Relaxed structures: Sc2Se3

In Sc2Se3, one Se atom in 18 (site 1 of 2) was replaced by Cl or I. All runs used one cell of 30 atoms, in which the atoms and the lattice relaxed.

Sc2Se3 (C2/m), relaxed in r2SCAN (VASP):
{"group": "C2/m", "cell": {"a": 6.678, "b": 11.556, "c": 6.674, "beta": 109.56}, "sites": [["Sc", "2a", 0, 0, 0], ["Sc", "2d", 0, 0.5, 0.5], ["Sc", "4g", 0, 0.3339, 0], ["Se", "4i", 0.2436, 0.5, 0.2487], ["Se", "8j", 0.2487, 0.3362, 0.7553]]}

Cl substituting for Se (site 1 of 2) in Sc2Se3 (C2/m), 1 in 18, relaxed in r2SCAN (VASP):
30
Lattice="-1.098 -5.7585 -6.2713 -1.098 5.7585 -6.2713 8.8965 0 -6.2768" pbc="T T T"
Se 3.358 -1.881 -14.093
Se 0.057 0 -14.106
Se 3.358 1.881 -14.093
Cl 6.792 0 -14.033
Sc 4.371 0 -12.493
Se -1.071 -1.883 -10.977
Se 5.593 -1.884 -11.023
Se 2.207 0 -10.978
Se -1.071 1.883 -10.977
Se 5.593 1.884 -11.023
Sc 0.079 0 -9.449
Sc 6.677 0 -9.417
Se 1.079 -1.892 -7.825
Se 7.775 -1.911 -7.828
Se 4.487 0 -7.846
Se 1.079 1.892 -7.825
Se 7.775 1.911 -7.828
Sc 2.233 -3.825 -6.299
Sc 5.561 -1.912 -6.28
Sc 2.234 0 -6.28
Sc 8.89 0 -6.291
Sc 5.561 1.912 -6.28
Sc 2.233 3.825 -6.299
Sc -1.076 -1.989 -6.221
Sc -1.076 1.989 -6.221
Se 3.352 -1.896 -4.737
Se -0.042 0 -4.74
Se 6.647 0 -4.715
Se 3.352 1.896 -4.737
Sc 4.442 0 -3.153

Cl substituting for Se (site 1 of 2) in Sc2Se3 (C2/m), 1 in 18, relaxed in PBEsol (Quantum ESPRESSO):
30
Lattice="-1.0816 -5.6626 -6.1783 -1.0816 5.6626 -6.1783 8.7332 0 -6.1785" pbc="T T T"
Se 4.386 0 -16.975
Se 6.565 -3.766 -13.912
Se 3.305 -1.872 -13.912
Se 3.305 1.872 -13.912
Se 6.565 3.766 -13.912
Cl 6.636 0 -13.82
Sc 4.308 0 -12.326
Se -1.071 -1.871 -10.785
Se 5.469 -1.875 -10.823
Se 2.193 0 -10.792
Se -1.071 1.871 -10.785
Se 5.469 1.875 -10.823
Sc 0.07 0 -9.309
Sc 6.549 0 -9.274
Se 4.374 0 -7.752
Se 1.07 -1.882 -7.735
Se 1.07 1.882 -7.735
Sc 2.191 -3.77 -6.203
Sc 5.457 -1.876 -6.184
Sc 2.189 0 -6.187
Sc 8.727 0 -6.19
Sc 5.457 1.876 -6.184
Sc 2.191 3.77 -6.203
Sc -1.065 -1.944 -6.131
Sc -1.065 1.944 -6.131
Se 3.273 -1.885 -4.638
Se -0.017 0 -4.641
Se 3.273 1.885 -4.638
Sc 4.36 0 -3.104
Se 2.185 0 -1.565

I substituting for Se (site 1 of 2) in Sc2Se3 (C2/m), 1 in 18, relaxed in r2SCAN (VASP):
30
Lattice="-1.0602 -5.7772 -6.3092 -1.0602 5.7772 -6.3092 9.0288 0 -6.3913" pbc="T T T"
I 6.763 0 -14.444
Se 3.459 -1.887 -14.193
Se 0.17 0 -14.209
Se 3.459 1.887 -14.193
Sc 4.463 0 -12.557
Se -0.936 -1.876 -11.07
Se 5.756 -1.898 -11.144
Se 2.338 0 -11.07
Se -0.936 1.876 -11.07
Se 5.756 1.898 -11.144
Sc 0.265 0 -9.548
Sc 6.81 0 -9.531
Se 1.141 -1.896 -7.86
Se 7.891 -1.899 -7.913
Se 4.59 0 -7.934
Se 1.141 1.896 -7.86
Se 7.891 1.899 -7.913
Sc 2.308 -3.834 -6.371
Sc 5.657 -1.911 -6.366
Sc 5.657 1.911 -6.366
Sc 2.308 3.834 -6.371
Sc 2.306 0 -6.329
Sc -1.021 -2.029 -6.223
Sc -1.021 2.029 -6.223
Se 3.445 -1.899 -4.808
Se -0.016 0 -4.778
Se 6.731 0 -4.812
Se 3.445 1.899 -4.808
Sc 4.5 0 -3.203
Sc 0.007 0 -0.015

I substituting for Se (site 1 of 2) in Sc2Se3 (C2/m), 1 in 18, relaxed in PBEsol (Quantum ESPRESSO):
30
Lattice="-1.0436 -5.6786 -6.2141 -1.0436 5.6786 -6.2141 8.8676 0 -6.2916" pbc="T T T"
I 6.619 0 -14.243
Se 3.408 -1.876 -14.006
Se 3.408 1.876 -14.006
Sc 4.391 0 -12.378
Se -0.937 -1.864 -10.873
Se 5.636 -1.887 -10.944
Se 2.322 0 -10.876
Se -0.937 1.864 -10.873
Se 5.636 1.887 -10.944
Sc 0.25 0 -9.401
Sc 6.684 0 -9.385
Se 1.133 -1.887 -7.767
Se 7.762 -1.886 -7.818
Se 4.481 0 -7.835
Se 1.133 1.887 -7.767
Se 7.762 1.886 -7.818
Sc 2.266 -3.778 -6.269
Sc 5.555 -1.877 -6.267
Sc 5.555 1.877 -6.267
Sc 2.266 3.778 -6.269
Sc 2.264 0 -6.235
Sc -1.009 -1.981 -6.136
Sc -1.009 1.981 -6.136
Se 3.367 -1.887 -4.706
Se 0.01 0 -4.681
Se 6.635 0 -4.712
Se 3.367 1.887 -4.706
Sc 4.419 0 -3.152
Se 2.222 0 -1.589
Sc 0.008 0 -0.011
